Relaxed structures: In4AlPAs4

In In4AlPAs4, every P atom was replaced by N or Sb. Each began in the structure of In4AlPAs4, and the atoms and the lattice relaxed within its symmetry.

In4AlNAs4 (Cm), unstable to distortion according to a learned potential, relaxed in PBEsol (VASP):
{"group": "Cm", "cell": {"a": 13.632, "b": 4.018, "c": 10.05, "beta": 121.2}, "sites": [["Al", "2a", 0.2284, 0, 0.0958], ["As", "2a", 0.0253, 0, 0.0236], ["As", "2a", 0.0878, 0.5, 0.3947], ["As", "2a", 0.2202, 0, 0.845], ["As", "2a", 0.3917, 0, 0.5742], ["In", "2a", 0.1093, 0.5, 0.6679], ["In", "2a", 0.2813, 0.5, 0.394], ["In", "2a", 0.413, 0, 0.8478], ["In", "2a", 0.4615, 0.5, 0.2329], ["N", "2a", 0.2814, 0.5, 0.1741]]}

In4AlSbAs4 (Cm), relaxed in PBEsol (VASP):
{"group": "Cm", "cell": {"a": 14.265, "b": 4.321, "c": 10.544, "beta": 119.31}, "sites": [["Al", "2a", 0.3092, 0.5, 0.967], ["As", "2a", 0.1001, 0.5, 0.3949], ["As", "2a", 0.3004, 0.5, 0.1947], ["As", "2a", 0.3989, 0, 0.5949], ["As", "2a", 0.493, 0.5, 0.0008], ["In", "2a", 0.0989, 0.5, 0.144], ["In", "2a", 0.1993, 0, 0.5434], ["In", "2a", 0.4002, 0, 0.3456], ["In", "2a", 0.4921, 0.5, 0.7495], ["Sb", "2a", 0.208, 0, 0.8152]]}
